Computed properties of Nb3Sc2Zn (P4/mmm)

Nb3Sc2Zn was modelled from Zr3Ti2Zn (P4/mmm) by replacing Ti by Sc, then replacing Zr by Nb.

How was it computed?
r2SCAN: meta-GGA DFT, gave the structure
HSE06: hybrid DFT, relaxed for itself
PBEsol: plane-wave DFT, relaxed for itself
PET-OMat-S: machine-learned potential, relaxed for itself

Computing times, on virtual CPUs of a shared AMD EPYC server
Method | k-points | One run
r2SCAN | 12×12×3 | 30 s on 1 CPU
PBEsol | 12×12×3 | 29 s on 1 CPU
r2SCAN+SOC | 12×12×3 | 88 s on 1 CPU
HSE06 | 10×10×3 | 35 s on 4 CPUs
PET-OMat-S | n/a | under 1 s on 1 CPU
One run is the wall time to compute the 6-atom cell from scratch, at fixed geometry with those k-points, plus any analysis of its bands, orbitals and charges, which differs between methods.

HSE06 tends to make a metal's bands too wide and its moments too large, so a GGA is often nearer to measurement. The density of states is a broadened average over interpolated bands, and can be 20% or more from the value at the Fermi level itself.

Where are the atoms?
data_Nb3Sc2Zn
_symmetry_space_group_name_H-M 'P4/mmm'
_symmetry_Int_Tables_number 123
_cell_length_a 2.86
_cell_length_b 2.86
_cell_length_c 13.798
_cell_angle_alpha 90
_cell_angle_beta 90
_cell_angle_gamma 90
loop_
_atom_site_label
_atom_site_fract_x
_atom_site_fract_y
_atom_site_fract_z
Sc1 0.5 0.5 0.1799
Zn1 0.5 0.5 0.5
Nb1 0 0 0
Nb2 0 0 0.3572

What is known of its stability?
At 0 K, r2SCAN finds no imaginary vibration at the zone centre. In r2SCAN it is unstable against its elements.

What does the calculation predict?
Property | Method and value
Formation energy (eV/atom) | r2SCAN gives 0.084, HSE06 gives 0.112, PBEsol gives 0.105, PET-OMat-S gives 0.099
Volume per atom (Å³) | r2SCAN gives 18.81, HSE06 gives 18.85, PBEsol gives 18.18, PET-OMat-S gives 19.11
Bulk modulus (GPa) | HSE06 gives 114, PET-OMat-S gives 104
Density of states at E_F (states/eV per atom) | r2SCAN gives 0.96, HSE06 gives 0.77, PBEsol gives 1.05
Highest phonon at Γ (cm⁻¹) | r2SCAN gives 216, HSE06 gives 212, PBEsol gives 218, PET-OMat-S gives 205

It has no band gap in r2SCAN, and the states at the Fermi level are mainly Nb d and Sc d. It has none in HSE06 either.